Relaxed structures: Sn4GeS5Se5

The amount of Cl in Sn4GeS5Se5 was varied, by putting it in place of one S atom (site 5 of 5) in cells of 45 and 15 atoms. In each cell the atoms and the lattice relaxed.

Cl substituting for S (site 5 of 5) in Sn4GeS5Se5 (P3m1), 6.67% Cl, relaxed in PBE+D3(BJ) (GPAW):
{"group": "P31m", "cell": {"a": 6.429, "c": 29.461}, "sites": [["Cl", "1a", 0, 0, 0.1501], ["Ge", "3c", 0, 0.3335, 0.4072], ["S", "1a", 0, 0, 0.5437], ["S", "1a", 0, 0, 0.7461], ["S", "2b", "1/3", "2/3", 0.1527], ["S", "2b", "1/3", "2/3", 0.5437], ["S", "2b", "1/3", "2/3", 0.7461], ["S", "3c", 0, 0.6663, 0.4518], ["S", "3c", 0, 0.6667, 0.8454], ["Se", "1a", 0, 0, 0.3574], ["Se", "1a", 0, 0, 0.9427], ["Se", "2b", "1/3", "2/3", 0.3566], ["Se", "2b", "1/3", "2/3", 0.9427], ["Se", "3c", 0, 0.6663, 0.0534], ["Se", "3c", 0, 0.6667, 0.6487], ["Se", "3c", 0, 0.6771, 0.2596], ["Sn", "3c", 0, 0.3333, 0.9979], ["Sn", "3c", 0, "1/3", 0.7957], ["Sn", "3c", 0, 0.3334, 0.5934], ["Sn", "3c", 0, 0.3501, 0.2055]]}

Cl substituting for S (site 5 of 5) in Sn4GeS5Se5 (P3m1), 20% Cl, relaxed in PBE+D3(BJ) (GPAW):
15
Lattice="-1.862 3.2251 0 -1.862 -3.2251 0 0 0 29.504" pbc="T T T"
Sn 0 0 0.159
Se -1.862 -1.075 1.787
S -1.862 1.075 4.624
Sn 0 0 6.081
S -1.862 -1.075 7.54
Se -1.862 1.075 10.406
Sn 0 0 12.025
S -1.862 -1.075 13.49
S -1.862 1.075 16.094
Ge 0 0 17.414
Se -1.862 -1.075 18.896
Se -1.862 1.075 21.633
Sn 0 0 23.247
Cl -1.862 -1.075 25.092
Se -1.862 1.075 28.038
